Relaxed structures from a DFT study of Sn on Te's site in MoTe2 (P63/mmc)

They can include metastable forms and reference structures, such as a clean host or a free molecule. Learned potentials proposed many of the starting structures, and made any amorphous part.

A periodic cell (Mo18SnTe35, charge -2), relaxed in DD-RSH-CAM:
54
Lattice="10.6266 0 0 5.3133 9.2029 0 0 0 14.1809" pbc="T T T"
Te 1.766 1.026 1.783
Te 5.316 1.021 1.777
Te 8.866 1.027 1.783
Te 3.542 4.086 1.777
Te 7.092 4.084 1.776
Te 10.63 4.08 1.781
Te 5.316 7.162 1.776
Te 8.855 7.154 1.781
Te 12.401 7.156 1.777
Mo 5.314 5.109 3.545
Mo 3.541 2.037 3.557
Mo 7.084 2.036 3.555
Mo 10.625 2.041 3.575
Mo 8.858 5.101 3.556
Mo 12.395 5.107 3.556
Mo 7.08 8.179 3.557
Mo 10.627 8.175 3.556
Mo 14.167 8.178 3.554
Te 5.317 1.016 5.338
Te 3.552 4.091 5.331
Te 7.081 4.088 5.33
Te 5.313 7.152 5.332
Te 8.86 7.156 5.331
Te 12.4 7.158 5.335
Te 1.771 1.025 5.359
Te 8.86 1.021 5.361
Te 10.632 4.083 5.356
Sn 10.623 2.038 8.675
Te 3.512 2.042 8.847
Te 7.117 2.045 8.846
Te 5.311 5.109 8.845
Te 14.186 8.201 8.849
Te 8.861 5.085 8.858
Te 12.383 5.081 8.851
Te 7.065 8.195 8.86
Te 10.626 8.177 8.863
Mo 1.774 1.024 10.641
Mo 5.32 1.035 10.619
Mo 8.87 1.028 10.64
Mo 3.559 4.095 10.617
Mo 7.072 4.096 10.621
Mo 10.627 4.091 10.641
Mo 5.313 7.14 10.623
Mo 8.852 7.153 10.626
Mo 12.412 7.155 10.621
Te 3.545 2.044 12.391
Te 7.083 2.045 12.395
Te 10.63 2.044 12.383
Te 5.308 5.104 12.404
Te 8.845 5.106 12.394
Te 12.404 5.107 12.39
Te 7.077 8.172 12.392
Te 10.629 8.179 12.382
Te 14.172 8.174 12.397

A periodic cell (Mo18SnTe35, charge +1, net moment 1 μB), relaxed in DD-RSH-CAM:
54
Lattice="10.6266 0 0 5.3133 9.2029 0 0 0 14.1809" pbc="T T T"
Te 1.776 1.022 1.815
Te 5.317 1.023 1.822
Te 8.856 1.022 1.82
Te 3.547 4.092 1.827
Te 7.084 4.092 1.825
Te 10.629 4.093 1.815
Te 5.315 7.158 1.823
Te 8.858 7.159 1.825
Te 12.4 7.16 1.824
Mo 3.539 2.037 3.601
Mo 7.083 2.041 3.605
Mo 10.628 2.043 3.585
Mo 5.313 5.111 3.604
Mo 8.856 5.104 3.602
Mo 12.391 5.108 3.6
Mo 7.079 8.18 3.602
Mo 10.627 8.178 3.599
Mo 14.169 8.177 3.604
Te 1.761 1.031 5.369
Te 5.316 1.019 5.37
Te 8.874 1.032 5.37
Te 3.545 4.09 5.366
Te 7.088 4.091 5.372
Te 10.629 4.076 5.372
Te 5.318 7.158 5.373
Te 8.861 7.159 5.368
Te 12.398 7.159 5.37
Te 7.055 2.037 8.74
Te 3.547 2.062 8.731
Te 8.851 5.124 8.749
Te 12.418 5.106 8.73
Te 7.098 8.17 8.748
Te 14.148 8.159 8.738
Te 5.319 5.116 8.97
Te 10.629 8.177 8.966
Sn 10.586 2.005 9.131
Mo 2.037 0.908 10.594
Mo 8.611 0.886 10.589
Mo 5.301 1.193 10.593
Mo 3.398 4.004 10.599
Mo 7.24 3.993 10.593
Mo 10.658 4.379 10.595
Mo 8.717 7.077 10.601
Mo 12.542 7.059 10.594
Mo 5.309 7.346 10.589
Te 10.628 2.045 12.073
Te 5.32 5.116 12.229
Te 10.63 8.176 12.24
Te 7.055 2.037 12.46
Te 3.564 2.056 12.474
Te 8.851 5.131 12.453
Te 12.421 5.122 12.474
Te 7.102 8.167 12.451
Te 14.148 8.158 12.456
